Relaxed structures: TiSiC2

In TiSiC2, every Ti atom was replaced by Nb or Hf. Each began in the structure of TiSiC2, and the atoms and the lattice relaxed within its symmetry.

NbSiC2 (P3m1), relaxed in r2SCAN (VASP):
{"group": "P3m1", "cell": {"a": 3.205, "c": 22.065}, "sites": [["C", "1a", 0, 0, 0.0406], ["C", "1a", 0, 0, 0.2926], ["C", "1a", 0, 0, 0.6535], ["C", "1b", "1/3", "2/3", 0.4052], ["C", "1b", "1/3", "2/3", 0.9022], ["C", "1c", "2/3", "1/3", 0.153], ["C", "1c", "2/3", "1/3", 0.5172], ["C", "1c", "2/3", "1/3", 0.7899], ["Nb", "1a", 0, 0, 0.748], ["Nb", "1b", "1/3", "2/3", 0.0008], ["Nb", "1c", "2/3", "1/3", 0.2514], ["Nb", "1c", "2/3", "1/3", 0.6164], ["Si", "1a", 0, 0, 0.1278], ["Si", "1a", 0, 0, 0.3791], ["Si", "1b", "1/3", "2/3", 0.4929], ["Si", "1c", "2/3", "1/3", 0.8775]]}

NbSiC2 (P3m1), relaxed in PBE (VASP):
{"group": "P3m1", "cell": {"a": 3.212, "c": 22.167}, "sites": [["C", "1a", 0, 0, 0.0404], ["C", "1a", 0, 0, 0.2926], ["C", "1a", 0, 0, 0.6533], ["C", "1b", "1/3", "2/3", 0.4054], ["C", "1b", "1/3", "2/3", 0.9023], ["C", "1c", "2/3", "1/3", 0.1531], ["C", "1c", "2/3", "1/3", 0.5176], ["C", "1c", "2/3", "1/3", 0.7897], ["Nb", "1a", 0, 0, 0.7477], ["Nb", "1b", "1/3", "2/3", 0.0006], ["Nb", "1c", "2/3", "1/3", 0.2511], ["Nb", "1c", "2/3", "1/3", 0.6164], ["Si", "1a", 0, 0, 0.1281], ["Si", "1a", 0, 0, 0.3792], ["Si", "1b", "1/3", "2/3", 0.4931], ["Si", "1c", "2/3", "1/3", 0.8774]]}

HfSiC2 (P3m1), relaxed in r2SCAN (VASP):
{"group": "P3m1", "cell": {"a": 3.303, "c": 22.16}, "sites": [["C", "1a", 0, 0, 0.0421], ["C", "1a", 0, 0, 0.2923], ["C", "1a", 0, 0, 0.6538], ["C", "1b", "1/3", "2/3", 0.4038], ["C", "1b", "1/3", "2/3", 0.9028], ["C", "1c", "2/3", "1/3", 0.1534], ["C", "1c", "2/3", "1/3", 0.5153], ["C", "1c", "2/3", "1/3", 0.7913], ["Hf", "1a", 0, 0, 0.7517], ["Hf", "1b", "1/3", "2/3", 0.0026], ["Hf", "1c", "2/3", "1/3", 0.253], ["Hf", "1c", "2/3", "1/3", 0.6155], ["Si", "1a", 0, 0, 0.1272], ["Si", "1a", 0, 0, 0.3769], ["Si", "1b", "1/3", "2/3", 0.4899], ["Si", "1c", "2/3", "1/3", 0.8764]]}

HfSiC2 (P3m1), relaxed in PBE (VASP):
{"group": "P3m1", "cell": {"a": 3.315, "c": 22.301}, "sites": [["C", "1a", 0, 0, 0.0423], ["C", "1a", 0, 0, 0.2925], ["C", "1a", 0, 0, 0.6537], ["C", "1b", "1/3", "2/3", 0.4038], ["C", "1b", "1/3", "2/3", 0.9028], ["C", "1c", "2/3", "1/3", 0.1534], ["C", "1c", "2/3", "1/3", 0.5151], ["C", "1c", "2/3", "1/3", 0.7914], ["Hf", "1a", 0, 0, 0.7515], ["Hf", "1b", "1/3", "2/3", 0.0025], ["Hf", "1c", "2/3", "1/3", 0.2529], ["Hf", "1c", "2/3", "1/3", 0.6152], ["Si", "1a", 0, 0, 0.1274], ["Si", "1a", 0, 0, 0.377], ["Si", "1b", "1/3", "2/3", 0.4899], ["Si", "1c", "2/3", "1/3", 0.8766]]}

HfSiC2 (P3m1), held on the lattice of TiSiC2, relaxed in r2SCAN (VASP):
{"group": "P3m1", "cell": {"a": 3.188, "c": 21.286}, "sites": [["C", "1a", 0, 0, 0.043], ["C", "1a", 0, 0, 0.2928], ["C", "1a", 0, 0, 0.6536], ["C", "1b", "1/3", "2/3", 0.4034], ["C", "1b", "1/3", "2/3", 0.9023], ["C", "1c", "2/3", "1/3", 0.1527], ["C", "1c", "2/3", "1/3", 0.5138], ["C", "1c", "2/3", "1/3", 0.7923], ["Hf", "1a", 0, 0, 0.7515], ["Hf", "1b", "1/3", "2/3", 0.0022], ["Hf", "1c", "2/3", "1/3", 0.2523], ["Hf", "1c", "2/3", "1/3", 0.6141], ["Si", "1a", 0, 0, 0.1283], ["Si", "1a", 0, 0, 0.3777], ["Si", "1b", "1/3", "2/3", 0.49], ["Si", "1c", "2/3", "1/3", 0.8777]]}

HfSiC2 (P3m1), held on the lattice of TiSiC2, relaxed in PBE (VASP):
{"group": "P3m1", "cell": {"a": 3.197, "c": 21.38}, "sites": [["C", "1a", 0, 0, 0.0433], ["C", "1a", 0, 0, 0.2931], ["C", "1a", 0, 0, 0.6535], ["C", "1b", "1/3", "2/3", 0.4034], ["C", "1b", "1/3", "2/3", 0.9023], ["C", "1c", "2/3", "1/3", 0.1527], ["C", "1c", "2/3", "1/3", 0.5135], ["C", "1c", "2/3", "1/3", 0.7925], ["Hf", "1a", 0, 0, 0.7512], ["Hf", "1b", "1/3", "2/3", 0.0021], ["Hf", "1c", "2/3", "1/3", 0.2522], ["Hf", "1c", "2/3", "1/3", 0.6137], ["Si", "1a", 0, 0, 0.1286], ["Si", "1a", 0, 0, 0.3779], ["Si", "1b", "1/3", "2/3", 0.49], ["Si", "1c", "2/3", "1/3", 0.8779]]}
